Relaxed structures: Y2Pt5Cu5

One point defect at a time was put into Y2Pt5Cu5: Pt-on-Cu antisite (next to 3 Cu and 5 Pt); Y-on-Pt antisite (next to 4 Cu, 5 Pt and 3 Y); H interstitial. The perfect cell has 24 atoms. Its lattice was held, and the atoms relaxed.

A neutral Pt-on-Cu antisite (next to 3 Cu and 5 Pt) in Y2Pt5Cu5 (Pmmm), 24-atom cell, relaxed in r2SCAN:
24
Lattice="-4.3065 5.0353 0 -4.3065 -5.0353 0 4.3065 0 8.9898" pbc="T T T"
Y -8.539 0.022 0.02
Y -4.381 0.022 0.02
Pt -4.362 -2.489 1.449
Pt -4.251 2.546 1.449
Cu -2.153 -1.239 2.141
Pt -6.46 1.226 2.091
Cu -2.153 1.245 2.204
Cu -2.153 3.723 2.247
Pt -4.272 -0.015 2.948
Pt -0.035 -0.015 2.948
Y -4.228 -2.517 4.484
Y -0.079 -2.517 4.484
Pt -2.153 -0.124 4.52
Pt 2.153 -0.013 4.527
Pt -4.305 0.012 6.109
Pt -0.002 0.012 6.109
Cu 2.153 -1.254 6.792
Cu -2.153 -1.244 6.848
Cu -2.153 1.271 6.781
Cu 2.153 1.262 6.823
Pt -0.002 -2.51 7.483
Pt 0.002 2.525 7.483
Cu 2.153 -2.446 8.936
Cu -2.153 -2.516 8.981

A neutral Pt-on-Cu antisite (next to 3 Cu and 5 Pt) in Y2Pt5Cu5 (Pmmm), 24-atom cell, relaxed in PBEsol:
24
Lattice="-4.282 5.0063 0 -4.282 -5.0063 0 4.282 0 8.9266" pbc="T T T"
Y -8.496 0.02 0.017
Y -4.35 0.02 0.017
Pt -4.33 -2.476 1.438
Pt -4.234 2.53 1.438
Cu -2.141 -1.229 2.137
Pt -6.423 1.229 2.105
Cu -2.141 1.24 2.182
Cu -2.141 3.704 2.219
Pt -4.251 -0.02 2.928
Pt -0.031 -0.02 2.928
Y -4.225 -2.508 4.453
Y -0.057 -2.508 4.453
Pt -2.141 -0.072 4.486
Pt -2.141 4.974 4.495
Pt -4.281 0.007 6.06
Pt -0.001 0.007 6.06
Cu -2.141 1.264 6.74
Cu -2.141 -1.241 6.784
Cu 2.141 -1.247 6.753
Cu 2.141 1.255 6.765
Pt -0.002 -2.496 7.433
Pt 0.002 2.51 7.433
Cu -2.141 -2.504 8.914
Cu 2.141 -2.438 8.881

A neutral Y-on-Pt antisite (next to 4 Cu, 5 Pt and 3 Y) in Y2Pt5Cu5 (Pmmm), 24-atom cell, relaxed in r2SCAN:
{"group": "Fmm2", "cell": {"a": 8.613, "b": 10.071, "c": 17.98}, "sites": [["Cu", "8b", 0.25, 0.25, 0.0004], ["Cu", "16e", 0.2376, 0.1272, 0.3814], ["Cu", "16e", 0.2472, 0.1256, 0.6218], ["Pt", "4a", 0, 0, 0.1522], ["Pt", "4a", 0, 0, 0.3451], ["Pt", "4a", 0, 0, 0.6692], ["Pt", "8c", 0, 0.2306, 0.9152], ["Pt", "8c", 0, 0.2449, 0.5812], ["Pt", "8d", 0.2376, 0, 0.2503], ["Y", "4a", 0, 0, 0.0057], ["Y", "4a", 0, 0, 0.5022], ["Y", "4a", 0, 0, 0.8311], ["Y", "8c", 0, 0.2258, 0.2439]]}

A neutral Y-on-Pt antisite (next to 4 Cu, 5 Pt and 3 Y) in Y2Pt5Cu5 (Pmmm), 24-atom cell, relaxed in PBEsol:
{"group": "Fmm2", "cell": {"a": 8.564, "b": 10.013, "c": 17.853}, "sites": [["Cu", "8b", 0.25, 0.25, 0.0003], ["Cu", "16e", 0.2382, 0.1274, 0.3807], ["Cu", "16e", 0.2475, 0.1256, 0.6219], ["Pt", "4a", 0, 0, 0.1533], ["Pt", "4a", 0, 0, 0.3441], ["Pt", "4a", 0, 0, 0.6684], ["Pt", "8c", 0, 0.2322, 0.9159], ["Pt", "8c", 0, 0.2456, 0.5813], ["Pt", "8d", 0.2386, 0, 0.2502], ["Y", "4a", 0, 0, 0.006], ["Y", "4a", 0, 0, 0.5017], ["Y", "4a", 0, 0, 0.8321], ["Y", "8c", 0, 0.228, 0.2442]]}

A neutral H interstitial in Y2Pt5Cu5 (Pmmm), 24-atom cell, relaxed in r2SCAN:
25
Lattice="-4.3065 5.0353 0 -4.3065 -5.0353 0 4.3065 0 8.9898" pbc="T T T"
Pt -4.28 -2.525 1.452
Pt -4.285 2.51 1.452
Cu -6.435 -1.261 2.133
Cu -2.129 -1.239 2.073
Cu -6.435 1.254 2.143
Cu -2.129 1.275 2.205
Pt -4.294 0.003 2.851
Pt 0.036 0.003 2.851
Pt -2.129 -0.159 4.432
Y -4.227 2.516 4.459
Y -0.03 2.516 4.459
Pt -2.129 4.959 4.457
H -2.129 -1.772 4.984
Pt -4.298 0.01 6.062
Pt 0.04 0.01 6.062
Cu -2.129 -1.272 6.823
Cu -2.129 1.237 6.761
Cu 2.178 1.232 6.793
Cu -2.129 3.757 6.775
Pt 0.034 -2.538 7.479
Pt 0.015 2.497 7.479
Cu -2.129 2.498 8.946
Cu -2.129 -2.54 8.968
Y -4.274 -0.016 8.953
Y 0.017 -0.016 8.953

A neutral H interstitial in Y2Pt5Cu5 (Pmmm), 24-atom cell, relaxed in PBEsol:
25
Lattice="-4.282 5.0063 0 -4.282 -5.0063 0 4.282 0 8.9266" pbc="T T T"
Pt -4.256 -2.512 1.438
Pt -4.259 2.494 1.438
Cu -6.399 -1.257 2.125
Cu -2.117 -1.239 2.06
Cu -6.399 1.25 2.131
Cu -2.117 1.265 2.192
Pt -4.266 -0.001 2.835
Pt 0.032 -0.001 2.835
Pt -2.117 -0.174 4.403
Pt -6.399 -0.047 4.422
Y -4.2 2.497 4.423
Y -0.034 2.497 4.423
H -2.117 -1.767 5.01
Pt -4.271 0.006 6.011
Pt 0.037 0.006 6.011
Cu -2.117 -3.766 6.724
Cu -2.117 1.239 6.699
Cu -2.117 3.739 6.718
Cu -2.117 -1.253 6.79
Pt 0.033 -2.522 7.423
Pt 0.015 2.484 7.423
Cu -2.117 -2.534 8.905
Y -4.253 -0.015 8.887
Y 0.02 -0.015 8.887
Cu -2.117 2.48 8.879
